Relaxed structures: InSO3H

In InSO3H, a fraction x of the In atoms was replaced by Ga. Every composition used one cell of 12 atoms with 2 of these sites, and the atoms and the lattice relaxed.

InSO3H (P-1), relaxed in vdW-DF-cx (SIESTA):
{"group": "P-1", "cell": {"a": 3.752, "b": 6.411, "c": 6.424, "alpha": 79.07, "beta": 80.6, "gamma": 88.95}, "sites": [["H", "2i", 0.4627, 0.808, 0.2315], ["In", "2i", 0.025, 0.1811, 0.7377], ["O", "2i", 0.047, 0.8348, 0.8939], ["O", "2i", 0.1245, 0.5301, 0.6979], ["O", "2i", 0.2671, 0.1647, 0.41], ["S", "2i", 0.1783, 0.3261, 0.2088]]}

GaSO3H (P-1), relaxed in PBEsol (VASP):
{"group": "P-1", "cell": {"a": 5.27, "b": 5.36, "c": 6.371, "alpha": 99.43, "beta": 113.62, "gamma": 91.61}, "sites": [["Ga", "2i", 0.2759, 0.2244, 0.1883], ["H", "2i", 0.4712, 0.2531, 0.0677], ["O", "2i", 0.0522, 0.4742, 0.2514], ["O", "2i", 0.1058, 0.8946, 0.1709], ["O", "2i", 0.4908, 0.7439, 0.4701], ["S", "2i", 0.1751, 0.7479, 0.3821]]}

GaSO3H (P-1), relaxed in vdW-DF-cx (SIESTA):
{"group": "P-1", "cell": {"a": 4.898, "b": 5.435, "c": 6.059, "alpha": 100.78, "beta": 109.3, "gamma": 92.06}, "sites": [["Ga", "2i", 0.2753, 0.2334, 0.1772], ["H", "2i", 0.4965, 0.7384, 0.9431], ["O", "2i", 0.0301, 0.4821, 0.2579], ["O", "2i", 0.1049, 0.8948, 0.1655], ["O", "2i", 0.4901, 0.2602, 0.5403], ["S", "2i", 0.1753, 0.7567, 0.3925]]}
